Crystal record: MnV3Se8 (P-3m1)

MnV3Se8 was derived from MnS2 (P-3m1) by replacing S by Se, then replacing 75% of the Mn by V in an ordered pattern.

We optimised the atoms and lattice with plane-wave r2SCAN+rVV10, keeping the symmetry. We then ran the hybrid HSE06 on the result. For comparison we relaxed it with rVV10.

Computing times, on virtual CPUs of a shared AMD EPYC server
Method | k-points | One run
r2SCAN+rVV10 | 6×5×5 | 66 s on 2 CPUs
rVV10 | 6×5×5 | 2.4 min on 1 CPU
HSE06 | 6×5×5 | 1.7 min on 16 CPUs
PBEsol+DMFT (w2dynamics) | 6×6×6 | not given
One run is the wall time to compute the 12-atom cell from scratch, at fixed geometry with those k-points, plus any analysis of its bands, orbitals and charges, which differs between methods. DMFT's k-points and times are for primitive cells, which can have fewer atoms, and one run covers its bands and all the iterations of its loop.

r2SCAN+rVV10 tends to overstate a metal's moments. The formation energy's elemental references include antiferromagnetic fcc Mn. HSE06 tends to make a metal's bands too wide and its moments too large, so a GGA is often nearer to measurement. Bulk MnV3Se8 was computed with parallel spins. At its relaxed geometry under rVV10, the lower of two antiparallel starts ends within 15 meV per magnetic atom, so the true order is left open.

The crystal is trigonal (P-3m1). Its primitive cell in fractional coordinates:
a, b, c = 5.964, 6.92, 6.92 Å; α, β, γ = 60°, 90°, 90°
Se 0.7456 0.8333 0.8333
Se 0.7516 0.8303 0.3349
Se 0.7516 0.3349 0.8303
Se 0.7516 0.3349 0.3349
Se 0.2484 0.1697 0.6651
Se 0.2544 0.1667 0.1667
Se 0.2484 0.6651 0.6651
Se 0.2484 0.6651 0.1697
V 0 0 0
V 0 0 0.5
V 0 0.5 0
Mn 0 0.5 0.5

Property | r2SCAN+rVV10 | HSE06 | rVV10
Formation energy (eV/atom) | −0.808 | n/a | −0.574
Spin moment per atom (μB) | 0.53 | 0.55 | 0.51
Volume per atom (Å³) | 20.61 | n/a | 21.13
Bulk modulus (GPa) | n/a | n/a | 41

It has no band gap in r2SCAN+rVV10. It has none in HSE06 either. Dynamical mean-field theory (PBEsol+DMFT in w2dynamics; U = 6 eV and J = 0.76 eV on Mn d; U = 4.9 eV and J = 0.64 eV on V d; a static U of 3 eV on Se p) describes the paramagnet at 600 K. Such results depend on U and J, and some true Mott insulators stay metals. The paramagnet is a metal whose carriers scatter off the localised d electrons of Mn, so no mass enhancement is given. It has unscreened d moments of up to 3.0 μB.

At 0 K, r2SCAN+rVV10 finds no imaginary vibration at the zone centre, though rVV10 finds it unstable, with imaginary vibration at the zone centre (down to 79i cm⁻¹).